Tetragonal K2CuFeCl6 from first principles

This crystal was built from K2CuFeF6 (P4/mmm; itself made from TlNiF3 by substitution) by replacing F by Cl.

Method
Structure relaxed by PBE in the program Quantum ESPRESSO. Also run on that structure: PBEsol (VASP).

Computing times, on virtual CPUs of a shared server
Method | k-points | One run
PBE (Quantum ESPRESSO) | 7×7×3 | 2.8 min on 8 CPUs
PBEsol (VASP) | 7×7×3 | not given
One run is the wall time to compute the 10-atom cell from scratch, at fixed geometry with those k-points, plus any analysis of its bands, orbitals and charges, which differs between methods.

A machine-learned potential finds that this structure, once disturbed, distorts and gains at least 15 meV per atom. The density of states is a broadened average over interpolated bands, and can be 20% or more from the value at the Fermi level itself. PBE often misses the gap of magnetic compounds like this one. The spins were started parallel, and another order may lie lower.

Properties
Formation energy (eV/atom): PBE gives −1.204
Spin moment per atom (μB): PBE gives 0.45, PBEsol gives 0.44
Volume per atom (Å³): PBE gives 24.14
Density of states at E_F (states/eV per atom): PBE gives 0.39, PBEsol gives 0.50

It has no band gap in PBE, and the states at the Fermi level are mainly Fe d.

Structure
data_K2CuFeCl6
_symmetry_space_group_name_H-M 'P4/mmm'
_symmetry_Int_Tables_number 123
_cell_length_a 4.862
_cell_length_b 4.862
_cell_length_c 10.214
_cell_angle_alpha 90
_cell_angle_beta 90
_cell_angle_gamma 90
loop_
_atom_site_label
_atom_site_fract_x
_atom_site_fract_y
_atom_site_fract_z
Cl1 0 0 0.2666
Cl2 0 0.5 0
Cl3 0 0.5 0.5
K1 0.5 0.5 0.2332
Fe1 0 0 0.5
Cu1 0 0 0